Relaxed structures: Pb4SnS3Te2

Films of Pb4SnS3Te2 with (010) faces were cut to different thicknesses. Each has the bulk's composition, and bare surfaces. Indices refer to the conventional cell of the ordered crystal (Fmm2). On the tetragonal axes of the simpler crystal in which Sn and Pb aren't told apart, (010) is of the type {110}. The in-plane lattice was held at the bulk's, and all atoms relaxed.

Pb4SnS3Te2 (I4mm), relaxed in r2SCAN:
{"group": "I4mm", "cell": {"a": 4.37, "c": 30.974}, "sites": [["Pb", "2a", 0, 0, 0.0025], ["Pb", "2a", 0, 0, 0.4067], ["Pb", "2a", 0, 0, 0.5964], ["Pb", "2a", 0, 0, 0.8118], ["S", "2a", 0, 0, 0.0965], ["S", "2a", 0, 0, 0.4971], ["S", "2a", 0, 0, 0.9046], ["Sn", "2a", 0, 0, 0.1932], ["Te", "2a", 0, 0, 0.2944], ["Te", "2a", 0, 0, 0.6966]]}

Pb4SnS3Te2 (I4mm), relaxed in PBE:
{"group": "I4mm", "cell": {"a": 4.396, "c": 31.076}, "sites": [["Pb", "2a", 0, 0, 0.0016], ["Pb", "2a", 0, 0, 0.406], ["Pb", "2a", 0, 0, 0.5961], ["Pb", "2a", 0, 0, 0.8114], ["S", "2a", 0, 0, 0.0975], ["S", "2a", 0, 0, 0.498], ["S", "2a", 0, 0, 0.905], ["Sn", "2a", 0, 0, 0.1917], ["Te", "2a", 0, 0, 0.2952], ["Te", "2a", 0, 0, 0.6975]]}

The (010) surface of Pb4SnS3Te2 (I4mm), 6.2 Å film, relaxed in r2SCAN:
20
Lattice="6.182 0 0 -3.091 15.4558 0 0 0 16.1166" pbc="T T F"
Te 3.091 9.322 6.365
Te 0 6.191 6.475
Pb 3.091 12.488 6.639
Pb 0 2.917 6.655
Sn 3.091 5.885 6.705
Pb 0 9.389 6.719
Pb 0 15.373 6.657
S 0 0.052 6.809
S 3.091 3.133 6.806
S 0 12.528 6.802
S 3.091 0.052 9.307
S 0 3.133 9.311
S 3.091 12.528 9.314
Sn 0 5.885 9.412
Pb 3.091 9.389 9.397
Pb 3.091 2.917 9.462
Pb 0 12.488 9.478
Pb 3.091 15.373 9.459
Te 3.091 6.191 9.641
Te 0 9.322 9.752

The (010) surface of Pb4SnS3Te2 (I4mm), 6.2 Å film, relaxed in PBE:
20
Lattice="6.2147 0 0 -3.1073 15.5397 0 0 0 16.1166" pbc="T T F"
Te 3.107 9.334 6.323
Te 0 6.22 6.429
S 0 0.027 6.749
Pb 0 2.951 6.677
Sn 3.107 5.958 6.714
Pb 0 9.467 6.731
Pb 3.107 12.559 6.661
Pb 0 15.489 6.68
S 3.107 3.121 6.752
S 0 12.572 6.752
S 3.107 0.027 9.368
Pb 3.107 2.951 9.44
S 0 3.121 9.365
Sn 0 5.958 9.403
Pb 3.107 9.467 9.385
S 3.107 12.572 9.364
Pb 3.107 15.489 9.437
Pb 0 12.559 9.455
Te 3.107 6.22 9.687
Te 0 9.334 9.793

The (010) surface of Pb4SnS3Te2 (I4mm), 9.3 Å film, relaxed in r2SCAN:
30
Lattice="6.182 0 0 -3.091 15.4558 0 0 0 19.2331" pbc="T T F"
Te 3.091 9.16 6.371
Te 0 6.051 6.475
Sn 3.091 6.195 6.537
Pb 0 9.663 6.494
Pb 3.091 0.127 6.745
S 3.091 2.826 6.736
S 0 12.372 6.724
S 3.091 15.334 6.725
Pb 0 2.996 6.766
Pb 3.091 12.629 6.776
Pb 0 0.038 9.617
S 0 3.005 9.617
Pb 3.091 2.972 9.617
Sn 0 6.059 9.617
Te 3.091 6.143 9.617
Te 0 9.181 9.617
Pb 3.091 9.429 9.617
S 3.091 12.426 9.617
Pb 0 12.478 9.617
S 0 15.399 9.617
Pb 3.091 0.127 12.488
S 3.091 2.826 12.497
Pb 0 2.996 12.467
S 0 12.372 12.509
Pb 3.091 12.629 12.457
S 3.091 15.334 12.508
Sn 3.091 6.195 12.697
Pb 0 9.663 12.74
Te 0 6.051 12.758
Te 3.091 9.16 12.863

The (010) surface of Pb4SnS3Te2 (I4mm), 9.3 Å film, relaxed in PBE:
30
Lattice="6.2147 0 0 -3.1073 15.5397 0 0 0 19.2331" pbc="T T F"
Te 3.107 9.215 6.342
Te 0 6.086 6.442
Sn 3.107 6.203 6.52
Pb 0 9.713 6.478
Pb 3.107 0.127 6.733
S 3.107 2.863 6.707
Pb 0 3.005 6.749
S 0 12.454 6.696
S 3.107 15.429 6.696
Pb 3.107 12.69 6.759
Pb 0 0.031 9.617
S 0 3.024 9.617
Pb 3.107 2.988 9.617
Sn 0 6.075 9.617
Te 3.107 6.18 9.617
Te 0 9.227 9.617
Pb 3.107 9.477 9.617
Pb 0 12.539 9.617
S 3.107 12.493 9.617
S 0 15.487 9.617
Pb 3.107 0.127 12.5
S 3.107 2.863 12.526
Pb 0 3.005 12.484
S 0 12.454 12.537
Pb 3.107 12.69 12.474
S 3.107 15.429 12.537
Sn 3.107 6.203 12.713
Te 0 6.086 12.791
Pb 0 9.713 12.755
Te 3.107 9.215 12.892

The (010) surface of Pb4SnS3Te2 (I4mm), 12.5 Å film, relaxed in r2SCAN:
40
Lattice="6.182 0 0 -3.091 15.4558 0 0 0 22.3497" pbc="T T F"
Te 3.091 9.197 6.233
Te 0 6.118 6.35
Sn 3.091 6.153 6.541
Pb 0 9.57 6.522
Pb 3.091 0.097 6.712
Pb 0 2.961 6.691
Pb 3.091 12.578 6.724
S 3.091 2.912 6.801
S 0 12.399 6.789
S 3.091 15.397 6.808
S 0 2.988 9.4
Sn 0 6.04 9.351
Pb 3.091 9.484 9.379
S 3.091 12.412 9.425
S 0 15.394 9.426
Pb 0 0.056 9.527
Pb 3.091 2.972 9.505
Te 3.091 6.145 9.524
Pb 0 12.511 9.502
Te 0 9.172 9.58
Pb 3.091 0.056 12.822
Pb 0 2.972 12.845
Te 0 6.145 12.825
Te 3.091 9.172 12.769
Pb 3.091 12.511 12.848
S 0 12.412 12.925
S 3.091 15.394 12.923
S 3.091 2.988 12.95
Sn 3.091 6.04 12.998
Pb 0 9.484 12.971
S 0 2.912 15.549
S 0 15.397 15.541
Pb 0 0.097 15.637
S 3.091 12.399 15.56
Pb 0 12.578 15.626
Pb 3.091 2.961 15.658
Sn 0 6.153 15.809
Pb 3.091 9.57 15.828
Te 3.091 6.118 15.999
Te 0 9.197 16.117

The (010) surface of Pb4SnS3Te2 (I4mm), 12.5 Å film, relaxed in PBE:
40
Lattice="6.2147 0 0 -3.1073 15.5397 0 0 0 22.3497" pbc="T T F"
Te 3.107 9.255 6.186
Te 0 6.159 6.303
Sn 3.107 6.134 6.536
Pb 0 9.603 6.5
Pb 3.107 0.082 6.72
Pb 0 2.975 6.696
S 3.107 2.967 6.743
S 0 12.49 6.732
Pb 3.107 12.627 6.712
S 3.107 15.496 6.749
Sn 0 6.047 9.346
S 0 3.032 9.436
Pb 3.107 9.522 9.353
S 3.107 12.497 9.447
Pb 0 0.035 9.507
Pb 3.107 2.989 9.484
Te 3.107 6.194 9.549
Pb 0 12.561 9.48
S 0 15.497 9.465
Te 0 9.234 9.584
Pb 3.107 0.035 12.842
Te 0 6.194 12.801
Te 3.107 9.234 12.765
Pb 0 2.989 12.866
S 3.107 3.032 12.914
S 0 12.497 12.902
Pb 3.107 12.561 12.87
S 3.107 15.497 12.885
Sn 3.107 6.047 13.003
Pb 0 9.522 12.997
Pb 0 0.082 15.63
S 0 2.967 15.607
S 3.107 12.49 15.617
Pb 0 12.627 15.638
S 0 15.496 15.601
Pb 3.107 2.975 15.654
Sn 0 6.134 15.813
Pb 3.107 9.603 15.85
Te 3.107 6.159 16.046
Te 0 9.255 16.163
